Relaxed structures: CsBi4Te6

Biaxial strain was applied to CsBi4Te6 in the (100) plane. Positive strain is tensile. The atoms and the rest of the lattice relaxed, so that the only stress is the imposed one.

CsBi4Te6 (C2/m), relaxed in HSE06:
{"group": "C2/m", "cell": {"a": 52.282, "b": 4.409, "c": 14.686, "beta": 100.67}, "sites": [["Bi", "4i", 0.015, 0, 0.7977], ["Bi", "4i", 0.0409, 0, 0.1397], ["Bi", "4i", 0.0901, 0.5, 0.9445], ["Bi", "4i", 0.1148, 0.5, 0.279], ["Bi", "4i", 0.1365, 0, 0.7567], ["Bi", "4i", 0.1639, 0, 0.0923], ["Bi", "4i", 0.2131, 0.5, 0.9133], ["Bi", "4i", 0.235, 0.5, 0.2551], ["Cs", "4i", 0.0549, 0, 0.5162], ["Cs", "4i", 0.1871, 0.5, 0.514], ["Te", "4i", 0.008, 0.5, 0.6561], ["Te", "4i", 0.0345, 0.5, 0.969], ["Te", "4i", 0.0581, 0.5, 0.2802], ["Te", "4i", 0.082, 0, 0.7959], ["Te", "4i", 0.1064, 0, 0.103], ["Te", "4i", 0.1232, 0, 0.418], ["Te", "4i", 0.124, 0.5, 0.6194], ["Te", "4i", 0.1548, 0.5, 0.9313], ["Te", "4i", 0.1758, 0.5, 0.2388], ["Te", "4i", 0.2037, 0, 0.7647], ["Te", "4i", 0.2253, 0, 0.0759], ["Te", "4i", 0.2397, 0, 0.3937]]}

CsBi4Te6 (C2/m), relaxed in PBEsol:
{"group": "C2/m", "cell": {"a": 51.546, "b": 4.375, "c": 14.358, "beta": 101.36}, "sites": [["Bi", "4i", 0.0153, 0, 0.7934], ["Bi", "4i", 0.0402, 0, 0.1362], ["Bi", "4i", 0.0897, 0.5, 0.9404], ["Bi", "4i", 0.1149, 0.5, 0.2794], ["Bi", "4i", 0.1364, 0, 0.752], ["Bi", "4i", 0.1631, 0, 0.0925], ["Bi", "4i", 0.2127, 0.5, 0.913], ["Bi", "4i", 0.2358, 0.5, 0.2592], ["Cs", "4i", 0.0538, 0, 0.5113], ["Cs", "4i", 0.1867, 0.5, 0.5166], ["Te", "4i", 0.0074, 0.5, 0.6456], ["Te", "4i", 0.0328, 0.5, 0.9644], ["Te", "4i", 0.0574, 0.5, 0.2821], ["Te", "4i", 0.0804, 0, 0.788], ["Te", "4i", 0.1048, 0, 0.104], ["Te", "4i", 0.1223, 0.5, 0.6094], ["Te", "4i", 0.1237, 0, 0.4246], ["Te", "4i", 0.1534, 0.5, 0.9278], ["Te", "4i", 0.1759, 0.5, 0.2437], ["Te", "4i", 0.2022, 0, 0.7586], ["Te", "4i", 0.2252, 0, 0.0784], ["Te", "4i", 0.2397, 0, 0.4032]]}

CsBi4Te6 (C2/m), relaxed in r2SCAN:
{"group": "C2/m", "cell": {"a": 52.555, "b": 4.426, "c": 14.723, "beta": 100.83}, "sites": [["Bi", "4i", 0.015, 0, 0.7966], ["Bi", "4i", 0.0407, 0, 0.1394], ["Bi", "4i", 0.09, 0.5, 0.943], ["Bi", "4i", 0.1151, 0.5, 0.2774], ["Bi", "4i", 0.1363, 0, 0.7554], ["Bi", "4i", 0.1638, 0, 0.0916], ["Bi", "4i", 0.213, 0.5, 0.9123], ["Bi", "4i", 0.2351, 0.5, 0.255], ["Cs", "4i", 0.0549, 0, 0.5142], ["Cs", "4i", 0.1873, 0.5, 0.5146], ["Te", "4i", 0.0081, 0.5, 0.6539], ["Te", "4i", 0.0344, 0.5, 0.9682], ["Te", "4i", 0.0584, 0.5, 0.2805], ["Te", "4i", 0.0818, 0, 0.7936], ["Te", "4i", 0.1064, 0, 0.102], ["Te", "4i", 0.1235, 0.5, 0.6177], ["Te", "4i", 0.1241, 0, 0.4168], ["Te", "4i", 0.1546, 0.5, 0.9299], ["Te", "4i", 0.1758, 0.5, 0.2391], ["Te", "4i", 0.2036, 0, 0.762], ["Te", "4i", 0.2253, 0, 0.0754], ["Te", "4i", 0.2394, 0, 0.3938]]}

CsBi4Te6 (C2/m), -1% biaxial strain in the (100) plane, relaxed in HSE06:
{"group": "C2/m", "cell": {"a": 52.442, "b": 4.364, "c": 14.528, "beta": 99.99}, "sites": [["Bi", "4i", 0.015, 0, 0.7976], ["Bi", "4i", 0.0413, 0, 0.1423], ["Bi", "4i", 0.0902, 0.5, 0.9455], ["Bi", "4i", 0.1149, 0.5, 0.2819], ["Bi", "4i", 0.1365, 0, 0.7565], ["Bi", "4i", 0.164, 0, 0.0945], ["Bi", "4i", 0.2131, 0.5, 0.9127], ["Bi", "4i", 0.2349, 0.5, 0.257], ["Cs", "4i", 0.0553, 0, 0.5175], ["Cs", "4i", 0.1874, 0.5, 0.5169], ["Te", "4i", 0.0081, 0.5, 0.6543], ["Te", "4i", 0.0349, 0.5, 0.971], ["Te", "4i", 0.0585, 0.5, 0.2849], ["Te", "4i", 0.0822, 0, 0.7949], ["Te", "4i", 0.1066, 0, 0.1048], ["Te", "4i", 0.1237, 0, 0.4224], ["Te", "4i", 0.1239, 0.5, 0.6179], ["Te", "4i", 0.1552, 0.5, 0.9319], ["Te", "4i", 0.1758, 0.5, 0.243], ["Te", "4i", 0.2041, 0, 0.7618], ["Te", "4i", 0.2252, 0, 0.0765], ["Te", "4i", 0.2395, 0, 0.3976]]}

CsBi4Te6 (C2/m), -1% biaxial strain in the (100) plane, relaxed in PBEsol:
{"group": "C2/m", "cell": {"a": 51.673, "b": 4.331, "c": 14.206, "beta": 100.55}, "sites": [["Bi", "4i", 0.0153, 0, 0.7923], ["Bi", "4i", 0.0404, 0, 0.1376], ["Bi", "4i", 0.0896, 0.5, 0.9393], ["Bi", "4i", 0.115, 0.5, 0.2794], ["Bi", "4i", 0.1366, 0, 0.7513], ["Bi", "4i", 0.1633, 0, 0.0937], ["Bi", "4i", 0.2127, 0.5, 0.9119], ["Bi", "4i", 0.2356, 0.5, 0.2597], ["Cs", "4i", 0.0541, 0, 0.5111], ["Cs", "4i", 0.187, 0.5, 0.518], ["Te", "4i", 0.0073, 0.5, 0.6428], ["Te", "4i", 0.033, 0.5, 0.9648], ["Te", "4i", 0.0577, 0.5, 0.285], ["Te", "4i", 0.0805, 0, 0.7852], ["Te", "4i", 0.1049, 0, 0.1036], ["Te", "4i", 0.1222, 0.5, 0.6077], ["Te", "4i", 0.1242, 0, 0.4259], ["Te", "4i", 0.1536, 0.5, 0.9277], ["Te", "4i", 0.1758, 0.5, 0.2467], ["Te", "4i", 0.2026, 0, 0.7556], ["Te", "4i", 0.2251, 0, 0.0783], ["Te", "4i", 0.2394, 0, 0.4055]]}

CsBi4Te6 (C2/m), -1% biaxial strain in the (100) plane, relaxed in r2SCAN:
{"group": "C2/m", "cell": {"a": 52.706, "b": 4.381, "c": 14.568, "beta": 100.19}, "sites": [["Bi", "4i", 0.0149, 0, 0.7961], ["Bi", "4i", 0.041, 0, 0.1415], ["Bi", "4i", 0.09, 0.5, 0.9436], ["Bi", "4i", 0.1152, 0.5, 0.2795], ["Bi", "4i", 0.1362, 0, 0.7549], ["Bi", "4i", 0.164, 0, 0.0934], ["Bi", "4i", 0.213, 0.5, 0.9116], ["Bi", "4i", 0.235, 0.5, 0.2565], ["Cs", "4i", 0.0552, 0, 0.5152], ["Cs", "4i", 0.1876, 0.5, 0.5169], ["Te", "4i", 0.0081, 0.5, 0.6519], ["Te", "4i", 0.0346, 0.5, 0.9697], ["Te", "4i", 0.0587, 0.5, 0.2845], ["Te", "4i", 0.0819, 0, 0.7921], ["Te", "4i", 0.1065, 0, 0.1032], ["Te", "4i", 0.1235, 0.5, 0.6159], ["Te", "4i", 0.1246, 0, 0.4204], ["Te", "4i", 0.155, 0.5, 0.9302], ["Te", "4i", 0.1758, 0.5, 0.2427], ["Te", "4i", 0.204, 0, 0.7593], ["Te", "4i", 0.2251, 0, 0.0757], ["Te", "4i", 0.2392, 0, 0.3971]]}

CsBi4Te6 (C2/m), +1% biaxial strain in the (100) plane, relaxed in HSE06:
{"group": "C2/m", "cell": {"a": 52.154, "b": 4.452, "c": 14.83, "beta": 101.21}, "sites": [["Bi", "4i", 0.0151, 0, 0.7984], ["Bi", "4i", 0.0406, 0, 0.1378], ["Bi", "4i", 0.0901, 0.5, 0.9443], ["Bi", "4i", 0.1147, 0.5, 0.2767], ["Bi", "4i", 0.1365, 0, 0.7579], ["Bi", "4i", 0.1637, 0, 0.0908], ["Bi", "4i", 0.2131, 0.5, 0.9141], ["Bi", "4i", 0.2352, 0.5, 0.2532], ["Cs", "4i", 0.0549, 0, 0.5162], ["Cs", "4i", 0.1868, 0.5, 0.5116], ["Te", "4i", 0.008, 0.5, 0.6584], ["Te", "4i", 0.0343, 0.5, 0.9678], ["Te", "4i", 0.0579, 0.5, 0.2763], ["Te", "4i", 0.082, 0, 0.7979], ["Te", "4i", 0.1063, 0, 0.102], ["Te", "4i", 0.1228, 0, 0.4141], ["Te", "4i", 0.1241, 0.5, 0.622], ["Te", "4i", 0.1546, 0.5, 0.9315], ["Te", "4i", 0.1759, 0.5, 0.2355], ["Te", "4i", 0.2033, 0, 0.7677], ["Te", "4i", 0.2254, 0, 0.0756], ["Te", "4i", 0.2399, 0, 0.3899]]}

CsBi4Te6 (C2/m), +1% biaxial strain in the (100) plane, relaxed in PBEsol:
{"group": "C2/m", "cell": {"a": 51.441, "b": 4.418, "c": 14.502, "beta": 102.04}, "sites": [["Bi", "4i", 0.0152, 0, 0.7944], ["Bi", "4i", 0.0399, 0, 0.1345], ["Bi", "4i", 0.0897, 0.5, 0.9411], ["Bi", "4i", 0.1148, 0.5, 0.2786], ["Bi", "4i", 0.1363, 0, 0.7527], ["Bi", "4i", 0.163, 0, 0.0912], ["Bi", "4i", 0.2127, 0.5, 0.9139], ["Bi", "4i", 0.236, 0.5, 0.2583], ["Cs", "4i", 0.0536, 0, 0.5115], ["Cs", "4i", 0.1863, 0.5, 0.5147], ["Te", "4i", 0.0074, 0.5, 0.6484], ["Te", "4i", 0.0327, 0.5, 0.9637], ["Te", "4i", 0.0572, 0.5, 0.2789], ["Te", "4i", 0.0803, 0, 0.7906], ["Te", "4i", 0.1047, 0, 0.1038], ["Te", "4i", 0.1224, 0.5, 0.6112], ["Te", "4i", 0.1232, 0, 0.4224], ["Te", "4i", 0.1532, 0.5, 0.9279], ["Te", "4i", 0.176, 0.5, 0.2406], ["Te", "4i", 0.2019, 0, 0.7615], ["Te", "4i", 0.2253, 0, 0.0783], ["Te", "4i", 0.2399, 0, 0.4005]]}

CsBi4Te6 (C2/m), +1% biaxial strain in the (100) plane, relaxed in r2SCAN:
{"group": "C2/m", "cell": {"a": 52.416, "b": 4.469, "c": 14.871, "beta": 101.38}, "sites": [["Bi", "4i", 0.0151, 0, 0.7972], ["Bi", "4i", 0.0403, 0, 0.1375], ["Bi", "4i", 0.0899, 0.5, 0.943], ["Bi", "4i", 0.1149, 0.5, 0.2755], ["Bi", "4i", 0.1364, 0, 0.7565], ["Bi", "4i", 0.1636, 0, 0.0902], ["Bi", "4i", 0.213, 0.5, 0.9132], ["Bi", "4i", 0.2352, 0.5, 0.2535], ["Cs", "4i", 0.0548, 0, 0.514], ["Cs", "4i", 0.1869, 0.5, 0.5124], ["Te", "4i", 0.0082, 0.5, 0.6561], ["Te", "4i", 0.0342, 0.5, 0.967], ["Te", "4i", 0.0581, 0.5, 0.2768], ["Te", "4i", 0.0818, 0, 0.7955], ["Te", "4i", 0.1062, 0, 0.1011], ["Te", "4i", 0.1237, 0.5, 0.6203], ["Te", "4i", 0.1237, 0, 0.4134], ["Te", "4i", 0.1544, 0.5, 0.9302], ["Te", "4i", 0.1759, 0.5, 0.2359], ["Te", "4i", 0.2032, 0, 0.765], ["Te", "4i", 0.2253, 0, 0.0751], ["Te", "4i", 0.2397, 0, 0.3904]]}

CsBi4Te6 (C2/m), +2% biaxial strain in the (100) plane, relaxed in HSE06:
{"group": "C2/m", "cell": {"a": 52.036, "b": 4.496, "c": 14.976, "beta": 101.67}, "sites": [["Bi", "4i", 0.0151, 0, 0.799], ["Bi", "4i", 0.0403, 0, 0.1358], ["Bi", "4i", 0.0899, 0.5, 0.9442], ["Bi", "4i", 0.1145, 0.5, 0.2738], ["Bi", "4i", 0.1366, 0, 0.7596], ["Bi", "4i", 0.1636, 0, 0.0894], ["Bi", "4i", 0.2131, 0.5, 0.9151], ["Bi", "4i", 0.2353, 0.5, 0.251], ["Cs", "4i", 0.0551, 0, 0.517], ["Cs", "4i", 0.1864, 0.5, 0.5087], ["Te", "4i", 0.0079, 0.5, 0.6607], ["Te", "4i", 0.034, 0.5, 0.9664], ["Te", "4i", 0.0576, 0.5, 0.2722], ["Te", "4i", 0.0819, 0, 0.8], ["Te", "4i", 0.1061, 0, 0.1009], ["Te", "4i", 0.1225, 0, 0.4096], ["Te", "4i", 0.1244, 0.5, 0.6253], ["Te", "4i", 0.1543, 0.5, 0.9318], ["Te", "4i", 0.176, 0.5, 0.2321], ["Te", "4i", 0.2029, 0, 0.7709], ["Te", "4i", 0.2254, 0, 0.0751], ["Te", "4i", 0.2401, 0, 0.3857]]}

CsBi4Te6 (C2/m), +2% biaxial strain in the (100) plane, relaxed in PBEsol:
{"group": "C2/m", "cell": {"a": 51.345, "b": 4.462, "c": 14.646, "beta": 102.65}, "sites": [["Bi", "4i", 0.0152, 0, 0.7955], ["Bi", "4i", 0.0397, 0, 0.1328], ["Bi", "4i", 0.0896, 0.5, 0.9419], ["Bi", "4i", 0.1147, 0.5, 0.2774], ["Bi", "4i", 0.1362, 0, 0.7537], ["Bi", "4i", 0.163, 0, 0.0899], ["Bi", "4i", 0.2127, 0.5, 0.9151], ["Bi", "4i", 0.2361, 0.5, 0.257], ["Cs", "4i", 0.0536, 0, 0.5122], ["Cs", "4i", 0.1859, 0.5, 0.5126], ["Te", "4i", 0.0074, 0.5, 0.6512], ["Te", "4i", 0.0324, 0.5, 0.963], ["Te", "4i", 0.0569, 0.5, 0.2755], ["Te", "4i", 0.0802, 0, 0.7933], ["Te", "4i", 0.1047, 0, 0.1036], ["Te", "4i", 0.1225, 0.5, 0.6134], ["Te", "4i", 0.1227, 0, 0.4197], ["Te", "4i", 0.153, 0.5, 0.928], ["Te", "4i", 0.1761, 0.5, 0.2375], ["Te", "4i", 0.2016, 0, 0.7648], ["Te", "4i", 0.2254, 0, 0.0782], ["Te", "4i", 0.2401, 0, 0.3973]]}

CsBi4Te6 (C2/m), +2% biaxial strain in the (100) plane, relaxed in r2SCAN:
{"group": "C2/m", "cell": {"a": 52.294, "b": 4.514, "c": 15.018, "beta": 101.88}, "sites": [["Bi", "4i", 0.0151, 0, 0.7978], ["Bi", "4i", 0.04, 0, 0.1357], ["Bi", "4i", 0.0898, 0.5, 0.9429], ["Bi", "4i", 0.1148, 0.5, 0.273], ["Bi", "4i", 0.1364, 0, 0.758], ["Bi", "4i", 0.1635, 0, 0.089], ["Bi", "4i", 0.213, 0.5, 0.9141], ["Bi", "4i", 0.2354, 0.5, 0.2517], ["Cs", "4i", 0.0549, 0, 0.5145], ["Cs", "4i", 0.1865, 0.5, 0.5098], ["Te", "4i", 0.0082, 0.5, 0.6583], ["Te", "4i", 0.034, 0.5, 0.9658], ["Te", "4i", 0.0578, 0.5, 0.2729], ["Te", "4i", 0.0817, 0, 0.7976], ["Te", "4i", 0.1061, 0, 0.1001], ["Te", "4i", 0.1233, 0, 0.4094], ["Te", "4i", 0.1239, 0.5, 0.6232], ["Te", "4i", 0.1542, 0.5, 0.9306], ["Te", "4i", 0.176, 0.5, 0.2328], ["Te", "4i", 0.2028, 0, 0.7682], ["Te", "4i", 0.2254, 0, 0.0747], ["Te", "4i", 0.2399, 0, 0.3868]]}

CsBi4Te6 (C2/m), +2% biaxial strain in the (100) plane, other dimensions held, relaxed in HSE06:
{"group": "C2/m", "cell": {"a": 52.326, "b": 4.496, "c": 14.978, "beta": 100.85}, "sites": [["Bi", "4i", 0.0155, 0, 0.8028], ["Bi", "4i", 0.0409, 0, 0.1389], ["Bi", "4i", 0.0905, 0.5, 0.9483], ["Bi", "4i", 0.1144, 0.5, 0.2765], ["Bi", "4i", 0.1372, 0, 0.7629], ["Bi", "4i", 0.1639, 0, 0.0913], ["Bi", "4i", 0.2133, 0.5, 0.9159], ["Bi", "4i", 0.235, 0.5, 0.2506], ["Cs", "4i", 0.0568, 0, 0.5225], ["Cs", "4i", 0.1869, 0.5, 0.5091], ["Te", "4i", 0.009, 0.5, 0.6657], ["Te", "4i", 0.0349, 0.5, 0.9716], ["Te", "4i", 0.0577, 0.5, 0.2758], ["Te", "4i", 0.0829, 0, 0.8041], ["Te", "4i", 0.1067, 0, 0.1038], ["Te", "4i", 0.1228, 0, 0.4117], ["Te", "4i", 0.1252, 0.5, 0.629], ["Te", "4i", 0.1549, 0.5, 0.9338], ["Te", "4i", 0.1758, 0.5, 0.2334], ["Te", "4i", 0.2038, 0, 0.7724], ["Te", "4i", 0.2254, 0, 0.0756], ["Te", "4i", 0.24, 0, 0.3852]]}

CsBi4Te6 (C2/m), +2% biaxial strain in the (100) plane, other dimensions held, relaxed in PBEsol:
{"group": "C2/m", "cell": {"a": 51.585, "b": 4.462, "c": 14.646, "beta": 101.59}, "sites": [["Bi", "4i", 0.0157, 0, 0.7979], ["Bi", "4i", 0.04, 0, 0.1343], ["Bi", "4i", 0.0901, 0.5, 0.9437], ["Bi", "4i", 0.1145, 0.5, 0.2781], ["Bi", "4i", 0.1368, 0, 0.755], ["Bi", "4i", 0.163, 0, 0.0903], ["Bi", "4i", 0.213, 0.5, 0.9155], ["Bi", "4i", 0.2356, 0.5, 0.2561], ["Cs", "4i", 0.0541, 0, 0.5134], ["Cs", "4i", 0.1864, 0.5, 0.5109], ["Te", "4i", 0.0082, 0.5, 0.6544], ["Te", "4i", 0.033, 0.5, 0.9656], ["Te", "4i", 0.0568, 0.5, 0.2766], ["Te", "4i", 0.0811, 0, 0.7954], ["Te", "4i", 0.105, 0, 0.1046], ["Te", "4i", 0.1227, 0, 0.4199], ["Te", "4i", 0.1235, 0.5, 0.6155], ["Te", "4i", 0.1534, 0.5, 0.929], ["Te", "4i", 0.1756, 0.5, 0.2373], ["Te", "4i", 0.2025, 0, 0.766], ["Te", "4i", 0.2253, 0, 0.0783], ["Te", "4i", 0.2399, 0, 0.3963]]}

CsBi4Te6 (C2/m), +2% biaxial strain in the (100) plane, other dimensions held, relaxed in r2SCAN:
{"group": "C2/m", "cell": {"a": 52.584, "b": 4.514, "c": 15.019, "beta": 101.09}, "sites": [["Bi", "4i", 0.0154, 0, 0.8011], ["Bi", "4i", 0.0406, 0, 0.1382], ["Bi", "4i", 0.0903, 0.5, 0.9466], ["Bi", "4i", 0.1146, 0.5, 0.2757], ["Bi", "4i", 0.1369, 0, 0.7609], ["Bi", "4i", 0.1638, 0, 0.0909], ["Bi", "4i", 0.2133, 0.5, 0.915], ["Bi", "4i", 0.2351, 0.5, 0.2514], ["Cs", "4i", 0.0563, 0, 0.5191], ["Cs", "4i", 0.187, 0.5, 0.5102], ["Te", "4i", 0.0091, 0.5, 0.6627], ["Te", "4i", 0.0347, 0.5, 0.9702], ["Te", "4i", 0.0579, 0.5, 0.276], ["Te", "4i", 0.0826, 0, 0.8013], ["Te", "4i", 0.1066, 0, 0.1028], ["Te", "4i", 0.1235, 0, 0.4116], ["Te", "4i", 0.1247, 0.5, 0.6265], ["Te", "4i", 0.1548, 0.5, 0.9327], ["Te", "4i", 0.1758, 0.5, 0.2342], ["Te", "4i", 0.2037, 0, 0.7696], ["Te", "4i", 0.2254, 0, 0.0752], ["Te", "4i", 0.2398, 0, 0.3865]]}
